Relaxed structures: HfO2

The amount of Gd in HfO2 was varied, by putting it in place of one Hf atom in cells of 48, 24 and 12 atoms. In each cell the atoms and the lattice relaxed.

Gd substituting for Hf in HfO2 (Pnma), 6.25% Gd, spin-polarized, relaxed in PBEsol (our DFT code):
48
Lattice="-5.5492 0 -6.4781 5.555 0 -6.483 5.5521 -6.6242 -0.0025" pbc="T T T"
O 0.813 -0.842 -12.462
O 2.636 -2.545 -11.941
O 5.396 -5.796 -10.757
Hf 1.414 -4.131 -10.451
Hf 1.402 -0.833 -10.427
O 3.55 -4.149 -10.198
O 7.443 -5.796 -9.251
O 1.977 -5.796 -9.216
O 2.032 -2.465 -9.237
Hf 4.135 -5.796 -9.005
Hf 4.169 -2.492 -9.012
O 5.662 -4.1 -8.679
O 0.197 -4.005 -8.666
O 0.11 -0.868 -8.676
O 2.91 -4.141 -7.517
O -2.643 -0.827 -7.514
O 2.881 -0.814 -7.497
Hf 1.406 -5.796 -7.155
Hf 6.922 -5.796 -7.187
Hf 1.354 -2.484 -7.224
Hf 6.906 -2.485 -7.227
O 4.775 -5.796 -6.985
O -0.796 -2.502 -6.951
O 4.756 -2.467 -6.953
O 0.81 -4.126 -5.982
O 6.31 -4.13 -6.011
O 0.758 -0.838 -6.008
Hf 4.18 -4.128 -5.786
Hf -1.372 -0.84 -5.784
Hf -1.362 -4.147 -5.746
Hf 4.19 -0.821 -5.748
O 2.633 -2.423 -5.461
O 2.674 -5.796 -5.443
O 8.2 -5.796 -5.442
O 5.511 -5.796 -4.339
O -0.117 -2.512 -4.284
O 5.435 -2.457 -4.287
Hf 1.411 -0.838 -3.971
Hf 1.399 -4.136 -3.947
O 3.534 -4.062 -3.803
O -2.018 -0.906 -3.8
O 3.547 -0.819 -3.717
O 2.029 -2.503 -2.757
Gd 4.148 -5.796 -2.5
Hf 4.166 -2.476 -2.531
O 0.194 -0.963 -2.186
O 2.878 -4.154 -1.017
O 4.844 -5.796 -0.388

Gd substituting for Hf in HfO2 (Pnma), 6.25% Gd, spin-polarized, relaxed in r2SCAN (VASP):
48
Lattice="-5.5441 0 -6.4698 5.5499 0 -6.4748 5.547 -6.6414 -0.0025" pbc="T T T"
O 0.817 -0.846 -12.439
O 2.638 -2.567 -11.934
O 5.392 -5.811 -10.738
Hf 1.411 -4.142 -10.427
Hf 1.392 -0.837 -10.398
O 3.543 -4.162 -10.188
O 1.977 -5.811 -9.192
O 7.424 -5.811 -9.235
O 2.036 -2.469 -9.219
Hf 4.134 -5.811 -9.008
Hf 4.172 -2.502 -9.016
O 5.648 -4.103 -8.672
O 0.193 -4.002 -8.664
O 0.101 -0.878 -8.669
O 2.901 -4.148 -7.5
O -2.646 -0.833 -7.498
O 2.871 -0.807 -7.481
Hf 6.92 -5.811 -7.159
Hf 1.353 -2.49 -7.205
Hf 6.9 -2.491 -7.208
Hf 1.415 -5.811 -7.125
O 4.773 -5.811 -6.986
O -0.797 -2.512 -6.945
O 4.75 -2.469 -6.948
O 0.814 -4.135 -5.966
O 6.297 -4.139 -6
O 0.75 -0.842 -5.997
Hf 4.171 -4.137 -5.798
Hf -1.376 -0.844 -5.796
Hf -1.362 -4.158 -5.747
Hf 4.185 -0.823 -5.749
O 2.635 -2.414 -5.462
O 2.685 -5.811 -5.444
O 8.197 -5.811 -5.437
O 5.527 -5.811 -4.327
O -0.11 -2.527 -4.276
O 5.437 -2.454 -4.278
Hf 1.408 -0.839 -3.954
Hf 1.39 -4.144 -3.926
O 3.526 -4.062 -3.817
O -2.021 -0.919 -3.815
O 3.54 -0.819 -3.716
O 2.033 -2.512 -2.747
Gd 4.144 -5.811 -2.502
Hf 4.169 -2.479 -2.543
O 0.19 -0.979 -2.192
O 2.868 -4.174 -1.009
O 4.851 -5.811 -0.38

Gd substituting for Hf in HfO2 (Pnma), 12.5% Gd, spin-polarized, relaxed in PBEsol (our DFT code):
24
Lattice="-5.5799 3.3293 -0.0068 5.5799 3.3293 0.0068 -0.008 -3.3293 -6.5116" pbc="T T T"
O 0.8 -0.81 -6.019
O 0.8 2.474 -6.019
Hf -1.376 -0.856 -5.793
Hf -1.376 2.521 -5.793
O 2.702 0.832 -5.608
O -2.925 0.832 -5.413
O -0.061 0.832 -4.342
O -0.135 4.162 -4.335
Hf 1.391 -0.84 -3.964
Hf 1.391 2.505 -3.964
O 3.512 2.374 -3.799
O -2.068 2.62 -3.806
O -3.598 0.832 -2.815
O 1.888 0.832 -2.713
Gd -1.386 0.832 -2.528
Hf -1.46 4.162 -2.498
O 0.139 -1.017 -2.197
O 0.139 2.682 -2.197
O 2.926 2.438 -1.036
O -2.654 2.556 -1.043
Hf 1.313 4.162 -0.784
Hf 1.437 0.832 -0.624
O -0.683 0.832 -0.42
O -0.811 4.162 -0.425

Gd substituting for Hf in HfO2 (Pnma), 12.5% Gd, spin-polarized, relaxed in r2SCAN (VASP):
24
Lattice="-5.5837 3.3543 0.0887 5.5837 3.3543 -0.0887 0.1035 -3.3543 -6.5473" pbc="T T T"
O 0.978 -0.772 -5.999
O 0.978 2.449 -5.999
O 3.012 0.839 -5.88
Hf -1.236 -0.827 -5.808
Hf -1.236 2.504 -5.808
O -2.69 0.839 -5.457
O -0.055 0.839 -4.36
O -0.083 4.193 -4.368
Hf 1.377 -0.859 -3.906
O 3.48 2.332 -3.939
Hf 1.377 2.536 -3.906
O -2.104 2.7 -3.85
O -3.571 0.839 -2.767
O 1.887 0.839 -2.701
Gd -1.367 0.839 -2.508
Hf -1.439 4.193 -2.536
O 0.127 -1.053 -2.212
O 0.127 2.73 -2.212
O 2.926 2.492 -1.088
O -2.658 2.539 -1
Hf 1.295 4.193 -0.832
Hf 1.504 0.839 -0.573
O -0.792 4.193 -0.452
O -0.593 0.839 -0.407

Gd substituting for Hf in HfO2 (Pnma), 25% Gd, spin-polarized, relaxed in PBEsol (our DFT code):
12
Lattice="0 -3.3698 0 -5.6874 0 -0.1161 -0.1354 0 -6.5612" pbc="T T T"
O -5.128 -0.842 -6.13
Hf -1.661 -0.842 -6.011
O -3.203 -2.527 -5.638
O -5.587 -2.527 -4.287
Hf -4.279 -0.842 -4.122
O -2.095 -0.842 -4.02
O -3.729 -2.527 -2.875
Gd -1.475 -2.527 -2.579
O -5.45 -0.842 -2.201
O -2.807 -0.842 -1.12
Hf -4.382 -2.527 -0.816
O -0.829 -2.527 -0.381

Gd substituting for Hf in HfO2 (Pnma), 25% Gd, spin-polarized, relaxed in r2SCAN (VASP):
12
Lattice="0 -3.3916 0 -5.7281 0 -0.1287 -0.1513 0 -6.5433" pbc="T T T"
O -5.202 -0.848 -6.093
Hf -1.72 -0.848 -6.042
O -3.263 -2.544 -5.652
O -5.553 -2.544 -4.235
Hf -4.275 -0.848 -4.122
O -2.089 -0.848 -4.054
O -3.776 -2.544 -2.892
Gd -1.501 -2.544 -2.567
O -5.497 -0.848 -2.192
O -2.842 -0.848 -1.143
Hf -4.444 -2.544 -0.815
O -0.841 -2.544 -0.353
